Crystal record: ErCo9In2 (P63/mmc)

The starting structure is that of Mg2TbCu9 (P63/mmc), with Tb replaced by Er, Cu replaced by Co, and Mg replaced by In.

Method
VASP relaxed the atoms and the lattice in PBE, with PBE PAW potentials (Co, In_d, Er_3), a 520 eV cutoff, Gaussian smearing of 0.1 eV and 6×6×2 k-points along the computed cell's own vectors. The spins are collinear and spin–orbit coupling is left out, so no moment has an orbital part. An atom's moment is the part within a sphere round it, so the atoms' moments needn't add up to the cell's. In a test, such moments on V to Ni lay typically 0.2 to 0.4 μB from measured ordered moments.

Computing times, on virtual CPUs of a shared Intel Xeon server
Method | k-points | Work | Runs | Total CPU time
PBE (VASP) | 6×6×2 | 1 cell of 24 atoms, relaxed | 2 | 2.4 h
A total includes any relaxation, mostly from another method's geometry, and further runs for band edges, spin states, other properties or references, whose cells and meshes can differ.

The 4f electrons of Er are frozen in the core, as in Er³⁺, so no computed moment includes theirs. By Hund's rules the free ion has 9 μB, from spin and orbit together, and a crystal's field can lower that. The PBE formation energy is against the pure elements, each relaxed by the same method, and has no fitted corrections. In a test on known compounds, such values lay typically 0.05 eV per atom from measured enthalpies, and over 0.18 in one case of ten. It doesn't show whether the crystal is stable against other compounds.

Results
Property | Method and value
Net spin moment of the 24-atom cell, without the 4f electrons of Er | PBE gives 25.97 μB
Formation energy | PBE gives −0.018 eV/atom
Volume | PBE gives 13.82 Å³ per atom

In PBE the state given has parallel spins, and no gap or one of under 0.1 eV. Its spins started with sizes of 2.5 μB on Co. The crystal was relaxed from a start with parallel spins. No other order was tried, so the true one is left open. The relaxation kept the symmetry of the atoms and their starting spins. Any distortions of under 0.02 Å were then averaged out.

Structure
The crystal is hexagonal (P63/mmc). Its 24-atom cell in extended XYZ format, in Å:
24
Lattice="4.942 0 0 -2.471 4.2799 0 0 0 15.6818" pbc="T T T"
Co 0 0 7.841
Co 0 0 0
Co 0 0 11.761
Co 0 0 3.92
Co 2.471 1.427 11.761
Co 0 2.853 3.92
Co 1.25 0.721 9.799
Co 0 1.443 1.958
Co -1.221 3.558 1.958
Co 3.692 0.721 9.799
Co 2.471 2.837 9.799
Co 1.221 3.558 5.883
Co 0 1.443 5.883
Co 1.221 3.558 1.958
Co -1.221 3.558 5.883
Co 3.692 0.721 13.723
Co 1.25 0.721 13.723
Co 2.471 2.837 13.723
In 2.471 1.427 0.624
In 0 2.853 8.464
In 0 2.853 15.058
In 2.471 1.427 7.217
Er 2.471 1.427 3.92
Er 0 2.853 11.761

Spin moments in μB, without the 4f electrons of Er, in the same order of atoms:
PBE: 1.63 1.63 1.59 1.59 1.57 1.57 1.47 1.47 1.47 1.47 1.47 1.47 1.47 1.47 1.47 1.47 1.47 1.47 −0.05 −0.05 −0.05 −0.05 −0.30 −0.30